Relaxed structures: CdI3

In CdI3, every I atom was replaced by Cl or Br. Each began in the structure of CdI3, and the atoms and the lattice relaxed within its symmetry.

CdI3 (C2), relaxed in PBEsol (GPAW):
{"group": "C2", "cell": {"a": 12.806, "b": 6.689, "c": 9.304, "beta": 120.67}, "sites": [["Cd", "4c", 0.188, 0.9953, 0.0835], ["I", "2a", 0, 0.7252, 0], ["I", "2b", 0, 0.7366, 0.5], ["I", "4c", 0.1109, 0.2461, 0.8079], ["I", "4c", 0.2365, 0.2422, 0.3536]]}

CdI3 (C2), relaxed in LDA (SIESTA) (doubtful: it relaxed to a cell whose proportions differ from the given one's by over 8%):
{"group": "C2", "cell": {"a": 12.09, "b": 6.674, "c": 8.202, "beta": 117.2}, "sites": [["Cd", "4c", 0.1852, 0.9882, 0.0818], ["I", "2a", 0, 0.7044, 0], ["I", "2b", 0, 0.7465, 0.5], ["I", "4c", 0.1072, 0.2404, 0.7793], ["I", "4c", 0.2281, 0.2604, 0.3635]]}

CdCl3 (C2), relaxed in PBEsol (GPAW):
{"group": "C2", "cell": {"a": 11.52, "b": 6.205, "c": 7.916, "beta": 123.42}, "sites": [["Cd", "4c", 0.1984, 0.9899, 0.0999], ["Cl", "2a", 0, 0.7501, 0], ["Cl", "2b", 0, 0.7359, 0.5], ["Cl", "4c", 0.1094, 0.2455, 0.8143], ["Cl", "4c", 0.2296, 0.736, 0.6109]]}

CdCl3 (C2), relaxed in r2SCAN (VASP) (doubtful: it relaxed to a cell whose proportions differ from the given one's by over 8%):
{"group": "C2", "cell": {"a": 11.093, "b": 6.399, "c": 7.458, "beta": 119.49}, "sites": [["Cd", "4c", 0.2016, 0.9877, 0.1104], ["Cl", "2a", 0, 0.7478, 0], ["Cl", "2b", 0, 0.7411, 0.5], ["Cl", "4c", 0.108, 0.2392, 0.8133], ["Cl", "4c", 0.2313, 0.7431, 0.5997]]}

CdBr3 (C2), relaxed in PBEsol (GPAW):
{"group": "C2", "cell": {"a": 12.111, "b": 6.276, "c": 8.898, "beta": 123.22}, "sites": [["Br", "2a", 0, 0.732, 0], ["Br", "2b", 0, 0.7357, 0.5], ["Br", "4c", 0.1065, 0.2476, 0.8149], ["Br", "4c", 0.2486, 0.7392, 0.6396], ["Cd", "4c", 0.1931, 0.9938, 0.0893]]}

CdBr3 (C2), relaxed in r2SCAN (VASP) (doubtful: it relaxed to a cell whose proportions differ from the given one's by over 8%):
{"group": "C2", "cell": {"a": 12.075, "b": 6.587, "c": 8.322, "beta": 121.89}, "sites": [["Br", "2a", 0, 0.7424, 0], ["Br", "2b", 0, 0.7381, 0.5], ["Br", "4c", 0.1096, 0.2427, 0.805], ["Br", "4c", 0.2444, 0.7401, 0.6228], ["Cd", "4c", 0.1949, 0.9913, 0.0927]]}
